Relaxed structures: Ca3Zr3Sn2C2

One point defect at a time was put into Ca3Zr3Sn2C2: Zr vacancy (site 1 of 2); Sn-on-Zr antisite (site 2 of 2). The perfect cell has 30 atoms. Its lattice was held, and the atoms relaxed.

A neutral Zr vacancy (site 1 of 2) in Ca3Zr3Sn2C2 (P-4m2), 30-atom cell, relaxed in PBEsol (GPAW):
29
Lattice="-4.6808 -4.6808 0 0 0 -9.3653 9.3617 -4.6808 0" pbc="T T T"
Ca 2.455 -7.011 -9.294
Ca 6.907 -7.031 -9.294
Sn 0 -4.681 -9.324
Ca 2.724 -4.75 -7.06
Ca 7.021 -4.681 -7.07
Ca -2.724 -4.611 -7.06
Zr -0.027 -6.765 -6.971
Zr 0.027 -2.596 -6.971
C 2.34 -2.34 -6.864
C 2.039 -7.014 -6.794
C -2.039 -2.348 -6.794
Zr 2.5 -7.049 -4.713
Zr 6.861 -6.994 -4.713
Sn 0 -4.681 -4.69
Zr 2.34 -2.34 -4.697
Sn 4.709 -4.614 -4.587
Sn -0.028 -0.066 -4.587
C 2.367 -6.998 -2.49
C 6.995 -7.045 -2.49
C 2.34 -2.34 -2.491
Zr -2.446 -4.695 -2.449
Zr 2.446 -4.667 -2.449
Zr 7.021 -4.681 -2.409
Ca 0.029 -6.891 -2.33
Ca -0.029 -2.471 -2.33
Ca 4.681 -7.021 -2.244
Sn 4.73 -4.538 -0.199
Sn -0.049 -0.143 -0.199
Ca 2.34 -2.34 -0.011

A neutral Sn-on-Zr antisite (site 2 of 2) in Ca3Zr3Sn2C2 (P-4m2), 30-atom cell, relaxed in PBEsol (GPAW):
{"group": "C222", "cell": {"a": 6.62, "b": 19.859, "c": 9.365}, "sites": [["C", "4j", 0, 0.5, 0.2622], ["C", "8l", 0.0002, 0.1669, 0.7354], ["Ca", "2b", 0, 0.5, 0], ["Ca", "4g", 0, 0.1633, 0], ["Ca", "4k", 0.25, 0.25, 0.2394], ["Ca", "8l", 0.2487, 0.0834, 0.7458], ["Sn", "2a", 0, 0, 0], ["Sn", "2c", 0, 0.5, 0.5], ["Sn", "2d", 0, 0, 0.5], ["Sn", "4g", 0, 0.3334, 0], ["Sn", "4h", 0, 0.3304, 0.5], ["Zr", "4h", 0, 0.173, 0.5], ["Zr", "4k", 0.25, 0.25, 0.7438], ["Zr", "8l", 0.2487, 0.0835, 0.2708]]}
